Tetragonal V4NiSn from first principles

The starting structure is that of Nb4NiSi (P4/mcc), with Nb replaced by V, and Si replaced by Sn.

Method
VASP relaxed the atoms and the lattice in PBE, with PBE PAW potentials (V_pv, Ni_pv, Sn_d), a 520 eV cutoff, Gaussian smearing of 0.1 eV and 5×5×5 k-points along the computed cell's own vectors. The spins are collinear and spin–orbit coupling is left out, so no moment has an orbital part. An atom's moment is the part within a sphere round it, so the atoms' moments needn't add up to the cell's. In a test, a search of spin orders like the one below ended with antiparallel spins for three in four known antiferromagnets, and with parallel ones for seven in eight ferromagnets.

Computing times, on virtual CPUs of a shared server
Method | k-points | Work | Runs | Total CPU time
PBE (VASP) | 5×5×5 | 1 cell of 12 atoms, relaxed | 6 | 7.4 h
A total includes any relaxation, mostly from another method's geometry, and further runs for band edges, spin states, other properties or references, whose cells and meshes can differ.

The PBE formation energy is against the pure elements, each relaxed by the same method, and has no fitted corrections. In a test on known compounds, such values lay typically 0.05 eV per atom from measured enthalpies, and over 0.18 in one case of ten.

Structure
The crystal is tetragonal, P4/mcc (No. 124), with a = 5.886 Å, c = 5.184 Å. These and the sites are of the conventional cell, and the computed one has 12 atoms.

Element | Site | Position | Spin moment in PBE (μB)
V | 8m | 0.1196, 0.3359, 0 | 0.14
Ni | 2a | 0, 0, 1/4 | 0.22
Sn | 2c | 1/2, 1/2, 1/4 | −0.01

Results
Property | Method and value
Net spin moment of the 12-atom cell | PBE gives 1.65 μB
Formation energy | PBE gives 0.205 eV/atom
Volume | PBE gives 14.97 Å³ per atom

In PBE the state given has parallel spins, and no gap or one of under 0.1 eV. Its spins started with sizes of 2.5 μB on V and 1.5 μB on Ni. The crystal was first relaxed from a start with parallel spins, and two other patterns of signs were then tried at that geometry. The first state is the one given. The nearest other had antiparallel spins that cancel, and lay 1 meV per atom of Ni or V above it. So small a difference leaves the true order open. The relaxation kept the symmetry of the atoms and their starting spins. Any distortions of under 0.02 Å were then averaged out.

As the formation energy is positive, the crystal is unstable against its elements in this method.